Relaxed structures: MgCd2S2Te

In MgCd2S2Te, a fraction x of the Te atoms was replaced by Se. Every composition used one cell of 12 atoms with 2 of these sites, and the atoms and the lattice relaxed.

MgCd2S2Te (Cm), relaxed in r2SCAN (VASP):
{"group": "Cm", "cell": {"a": 7.408, "b": 12.776, "c": 4.29, "beta": 125.39}, "sites": [["Cd", "4b", 0.0195, 0.1777, 0.0196], ["Mg", "2a", 0.4569, 0, 0.9568], ["S", "4b", 0.2554, 0.1659, 0.7555], ["Te", "2a", 0.2432, 0.5, 0.7432]]}

MgCd2S2Te (Cm), relaxed in PBEsol (VASP):
{"group": "Cm", "cell": {"a": 7.346, "b": 12.725, "c": 4.251, "beta": 125.36}, "sites": [["Cd", "4b", 0.4805, 0.3221, 0.9804], ["Mg", "2a", 0.0446, 0.5, 0.0448], ["S", "4b", 0.2454, 0.3328, 0.2454], ["Te", "2a", 0.2535, 0, 0.2537]]}

MgCd2S2Te (started in Cm), relaxed in r2SCAN-L (VASP):
{"group": "Imm2", "cell": {"a": 4.295, "b": 12.747, "c": 6.047}, "sites": [["Cd", "4d", 0, 0.3221, 0.9803], ["Mg", "2a", 0, 0, 0.0413], ["S", "4d", 0, 0.1649, 0.2443], ["Te", "2b", 0, 0.5, 0.2592]]}

MgCd2S2Te (Cm), relaxed in PBE0-1/3 (VASP):
{"group": "Cm", "cell": {"a": 7.389, "b": 12.745, "c": 4.274, "beta": 125.31}, "sites": [["Cd", "4b", 0.0194, 0.1776, 0.0194], ["Mg", "2a", 0.4568, 0, 0.957], ["S", "4b", 0.2555, 0.1661, 0.7553], ["Te", "2a", 0.2434, 0.5, 0.7435]]}

MgCd2S2Te (started in Cm), relaxed in HSE06 (VASP):
{"group": "Imm2", "cell": {"a": 4.287, "b": 12.787, "c": 6.053}, "sites": [["Cd", "4d", 0, 0.1775, 0.0192], ["Mg", "2b", 0, 0.5, 0.957], ["S", "4d", 0, 0.3339, 0.7557], ["Te", "2a", 0, 0, 0.7433]]}

Mg2Cd4S4TeSe (Cm), relaxed in PBEsol (VASP):
{"group": "Cm", "cell": {"a": 7.261, "b": 12.567, "c": 7.259, "beta": 109.22}, "sites": [["Cd", "4b", 0.005, 0.3301, 0.495], ["Cd", "4b", 0.0089, 0.1787, 0.9919], ["Mg", "2a", 0.4724, 0, 0.9999], ["Mg", "2a", 0.4977, 0.5, 0.529], ["S", "4b", 0.3774, 0.1637, 0.1236], ["S", "4b", 0.3775, 0.3325, 0.6218], ["Se", "2a", 0.371, 0, 0.6274], ["Te", "2a", 0.3714, 0.5, 0.1291]]}

Mg2Cd4S4TeSe (Cm), relaxed in r2SCAN-L (VASP):
{"group": "Cm", "cell": {"a": 7.322, "b": 12.621, "c": 7.318, "beta": 109.24}, "sites": [["Cd", "4b", 0.4908, 0.3212, 0.009], ["Cd", "4b", 0.496, 0.1694, 0.5048], ["Mg", "2a", 0.0017, 0, 0.4719], ["Mg", "2a", 0.0254, 0.5, 0.9986], ["S", "4b", 0.1215, 0.3382, 0.8775], ["S", "4b", 0.1221, 0.1654, 0.38], ["Se", "2a", 0.1321, 0.5, 0.3681], ["Te", "2a", 0.13, 0, 0.8688]]}

Mg2Cd4S4TeSe (Cm), relaxed in PBE0-1/3 (VASP):
{"group": "Cm", "cell": {"a": 7.295, "b": 12.589, "c": 7.297, "beta": 109.27}, "sites": [["Cd", "4b", 0.491, 0.3216, 0.0081], ["Cd", "4b", 0.4952, 0.1694, 0.5048], ["Mg", "2a", 0.0021, 0, 0.4722], ["Mg", "2a", 0.027, 0.5, 0.0001], ["S", "4b", 0.1219, 0.1664, 0.3786], ["S", "4b", 0.122, 0.3372, 0.877], ["Se", "2a", 0.1308, 0.5, 0.3706], ["Te", "2a", 0.13, 0, 0.87]]}

MgCd2S2Se (Cm), relaxed in r2SCAN (VASP):
{"group": "Cm", "cell": {"a": 7.222, "b": 12.471, "c": 4.177, "beta": 125.34}, "sites": [["Cd", "4b", 0.493, 0.3299, 0.9929], ["Mg", "2a", 0.014, 0.5, 0.0142], ["S", "4b", 0.2433, 0.3369, 0.2432], ["Se", "2a", 0.2635, 0, 0.2636]]}

MgCd2S2Se (started in Cm), relaxed in PBEsol (VASP):
{"group": "Imm2", "cell": {"a": 4.153, "b": 12.413, "c": 5.85}, "sites": [["Cd", "4d", 0, 0.1705, 0.0074], ["Mg", "2b", 0, 0.5, 0.9851], ["S", "4d", 0, 0.3358, 0.7552], ["Se", "2a", 0, 0, 0.7398]]}

MgCd2S2Se (Cm), relaxed in PBE0-1/3 (VASP):
{"group": "Cm", "cell": {"a": 7.205, "b": 12.447, "c": 4.169, "beta": 125.32}, "sites": [["Cd", "4b", 0.4928, 0.33, 0.9929], ["Mg", "2a", 0.0144, 0.5, 0.0141], ["S", "4b", 0.2434, 0.3366, 0.2436], ["Se", "2a", 0.263, 0, 0.2628]]}

MgCd2S2Se (Cm), relaxed in HSE06 (VASP):
{"group": "Cm", "cell": {"a": 7.23, "b": 12.487, "c": 4.181, "beta": 125.33}, "sites": [["Cd", "4b", 0.4929, 0.33, 0.9928], ["Mg", "2a", 0.0145, 0.5, 0.0146], ["S", "4b", 0.2433, 0.3366, 0.2433], ["Se", "2a", 0.2631, 0, 0.2633]]}
